Relaxed structures: Li3Fe3PdO8

In Li3Fe3PdO8, every Fe atom was replaced by Ru or Os. Each began in the structure of Li3Fe3PdO8, and the atoms and the lattice relaxed within its symmetry.

Li3Ru3PdO8 (R-3m), spin-polarized, relaxed in PBEsol (Quantum ESPRESSO):
{"group": "R-3m", "cell": {"a": 5.969, "c": 14.534}, "sites": [["Li", "9d", 0, 0.5, 0.5], ["O", "6c", 0, 0, 0.2525], ["O", "18h", 0.0023, 0.5011, 0.7418], ["Pd", "3a", 0, 0, 0], ["Ru", "9e", 0, 0.5, 0]]}

Li3Os3PdO8 (R-3m), spin-polarized, unstable to distortion according to a learned potential, relaxed in PBEsol (Quantum ESPRESSO):
{"group": "R-3m", "cell": {"a": 6.059, "c": 14.457}, "sites": [["Li", "9d", 0, 0.5, 0.5], ["O", "6c", 0, 0, 0.2523], ["O", "18h", 0.0046, 0.5023, 0.2579], ["Os", "9e", 0, 0.5, 0], ["Pd", "3a", 0, 0, 0]]}

Li3Ru3PdO8 (R-3m), held on the lattice of Li3Fe3PdO8, spin-polarized, relaxed in r2SCAN (VASP):
{"group": "R-3m", "cell": {"a": 5.928, "c": 14.487}, "sites": [["Li", "9d", 0, 0.5, 0.5], ["O", "6c", 0, 0, 0.2513], ["O", "18h", 0.006, 0.503, 0.7436], ["Pd", "3a", 0, 0, 0], ["Ru", "9e", 0, 0.5, 0]]}

Li3Ru3PdO8 (R-3m), held on the lattice of Li3Fe3PdO8, spin-polarized, relaxed in PBEsol (Quantum ESPRESSO):
{"group": "R-3m", "cell": {"a": 5.915, "c": 14.545}, "sites": [["Li", "9d", 0, 0.5, 0.5], ["O", "6c", 0, 0, 0.2517], ["O", "18h", 0.0024, 0.5012, 0.7429], ["Pd", "3a", 0, 0, 0], ["Ru", "9e", 0, 0.5, 0]]}
